Relaxed structures: Y2GaAlN4

Films of Y2GaAlN4 with (010) faces were cut to different thicknesses. Each has the bulk's composition, and bare surfaces. Indices refer to the conventional cell of the ordered crystal (Cm). On the hexagonal axes of the simpler crystal in which Al and Ga aren't told apart, (010) is of the type {11-20}. The in-plane lattice was held at the bulk's, and all atoms relaxed.

The (010) surface of Y2GaAlN4 (Cm), 3.5 Å film, relaxed in PBEsol (Quantum ESPRESSO):
16
Lattice="10.8711 -0.0014 0 -0.0029 6.0524 0 0 0 14.7439" pbc="T T F"
Y 7.959 0.957 6.193
N 8.916 5.114 6.369
N 0.829 0.842 6.627
Y 3.015 0.95 6.587
Ga 10.732 5.317 6.785
N 5.885 0.821 6.916
N 3.55 4.998 7.026
Al 10.742 2.178 7.371
Al 5.305 5.205 7.373
N 8.987 1.971 7.718
N 0.448 3.848 7.828
Ga 5.298 2.291 7.959
N 6.263 3.867 8.117
Y 8.45 3.976 8.156
N 3.481 2.089 8.375
Y 2.522 3.984 8.551

The (010) surface of Y2GaAlN4 (Cm), 5.2 Å film, relaxed in PBEsol (Quantum ESPRESSO):
24
Lattice="10.8711 -0.0014 0 -0.0029 6.0524 0 0 0 16.4879" pbc="T T F"
Y 2.797 1.026 6.35
Y 8.27 1.004 6.352
N 8.934 5.012 6.414
N 3.551 5.083 6.438
N 0.628 0.911 6.731
N 6.104 0.875 6.707
Ga 10.724 5.248 6.874
Al 5.297 5.284 6.883
N 3.459 1.937 8.244
Ga 5.437 1.949 8.244
N 8.939 1.901 8.244
Al 10.855 1.925 8.244
N 0.437 3.902 8.244
N 5.857 4.04 8.244
Y 8.198 4.01 8.244
Y 2.778 4.061 8.244
Ga 10.724 5.248 9.614
Al 5.297 5.284 9.605
N 0.628 0.911 9.757
N 6.104 0.875 9.781
N 3.551 5.083 10.05
Y 2.797 1.026 10.138
Y 8.27 1.004 10.136
N 8.934 5.012 10.074

The (010) surface of Y2GaAlN4 (Cm), 7.0 Å film, relaxed in PBEsol (Quantum ESPRESSO):
32
Lattice="10.8711 -0.0014 0 -0.0029 6.0524 0 0 0 18.2318" pbc="T T F"
Y 2.796 1.026 6.289
Y 8.268 1.023 6.295
N 8.955 5.061 6.431
N 3.579 5.117 6.472
N 6.173 0.848 6.843
N 0.71 0.867 6.889
Al 5.289 5.304 7.043
Ga 10.716 5.251 7.019
N 8.944 1.946 8.133
N 3.472 1.973 8.117
Ga 5.412 2.005 8.204
Al 10.828 1.962 8.239
Y 2.748 4.048 8.211
Y 8.202 4.027 8.223
N 0.421 3.915 8.294
N 5.869 4.034 8.296
N 5.858 0.888 9.938
N 0.434 1.008 9.936
Y 2.768 1.001 10.009
Y 8.185 1.021 10.021
Al 5.391 4.989 9.993
Ga 10.846 5.031 10.028
N 3.507 4.973 10.099
N 8.906 4.999 10.115
Ga 5.282 2.226 11.213
Al 10.726 2.278 11.189
N 6.144 3.892 11.342
N 0.736 3.875 11.388
N 3.521 2.035 11.801
N 9.016 2.09 11.76
Y 2.831 4.05 11.937
Y 8.23 4.051 11.943

The (010) surface of Y2GaAlN4 (Cm), 8.7 Å film, relaxed in PBEsol (Quantum ESPRESSO):
40
Lattice="10.8711 -0.0014 0 -0.0029 6.0524 0 0 0 19.9757" pbc="T T F"
Y 2.818 1.041 6.285
Y 8.28 1.028 6.284
N 3.639 5.139 6.414
N 9.015 5.072 6.369
N 6.223 0.852 6.928
N 0.769 0.86 6.979
Ga 10.737 5.268 7.047
Al 5.313 5.325 7.079
N 3.477 1.993 8.11
N 8.953 1.951 8.116
Y 8.186 4.019 8.119
Y 2.751 4.067 8.121
Ga 5.407 1.994 8.315
Al 10.825 1.955 8.328
N 0.435 3.912 8.343
N 5.867 4.046 8.363
N 5.826 0.946 9.988
N 0.379 1.028 9.988
Y 2.743 1.02 9.988
Y 8.187 0.993 9.988
N 3.447 5.002 9.988
Al 5.335 5.016 9.988
N 8.851 4.969 9.988
Ga 10.796 4.997 9.988
Al 10.825 1.955 11.648
N 0.435 3.912 11.633
N 5.867 4.046 11.613
Ga 5.407 1.994 11.661
N 3.477 1.993 11.866
N 8.953 1.951 11.859
Y 8.186 4.019 11.856
Y 2.751 4.067 11.855
Al 5.313 5.325 12.897
Ga 10.737 5.268 12.929
N 0.769 0.86 12.996
N 6.223 0.852 13.048
N 3.639 5.139 13.562
N 9.015 5.072 13.606
Y 2.818 1.041 13.691
Y 8.28 1.028 13.692
